Trigonal In5Al2P4As3 from first principles

This crystal was built from In5Ga2P4As3 (R3m; itself made from InP by substitution) by replacing Ga by Al.

Method
PBE: plane-wave DFT (Quantum ESPRESSO), gave the structure
PET-OMat-S: machine-learned potential, relaxed for itself
r2SCAN: meta-GGA DFT (VASP), at the PBE geometry

Computing times, on virtual CPUs of a shared server
Method | k-points | One run
PBE (Quantum ESPRESSO) | 7×7×7 | 3.9 min on 16 CPUs
r2SCAN (VASP) | 7×7×7 | not given
PET-OMat-S | n/a | under 1 s on 1 CPU
One run is the wall time to compute the 14-atom cell from scratch, at fixed geometry with those k-points, plus any analysis of its bands, orbitals and charges, which differs between methods.

The formation energy's elemental references include orthorhombic P.

Properties
Property | Method and value
Band gap (eV) | PBE gives 0.24, r2SCAN gives 0.72
Formation energy (eV/atom) | PBE gives −0.294, PET-OMat-S gives −0.287
Volume per atom (Å³) | PBE gives 25.97, PET-OMat-S gives 26.02
Bulk modulus (GPa) | PET-OMat-S gives 58
Harmonic-mean electron mass (m_e) | r2SCAN gives 0.069
Harmonic-mean hole mass (m_e) | r2SCAN gives 0.19

The PBE gap is so narrow that the bands may be crossed or inverted.

Stability
At 0 K, PET-OMat-S finds no imaginary vibration in a supercell of 56 atoms.

Structure
data_In5Al2P4As3
_symmetry_space_group_name_H-M 'R3m'
_symmetry_Int_Tables_number 160
_cell_length_a 4.181
_cell_length_b 4.181
_cell_length_c 72.052
_cell_angle_alpha 90
_cell_angle_beta 90
_cell_angle_gamma 120
loop_
_atom_site_label
_atom_site_fract_x
_atom_site_fract_y
_atom_site_fract_z
P1 0 0 0.2483
P2 0 0 0.5334
P3 0 0 0.107
P4 0 0 0.3921
Al1 0 0 0.8575
Al2 0 0 0.7162
As1 0 0 0.9646
As2 0 0 0.8232
As3 0 0 0.6819
In1 0 0 0.0014
In2 0 0 0.284
In3 0 0 0.5694
In4 0 0 0.1427
In5 0 0 0.4282

Al has 1 As at 2.47 and 3 P at 2.50 Å.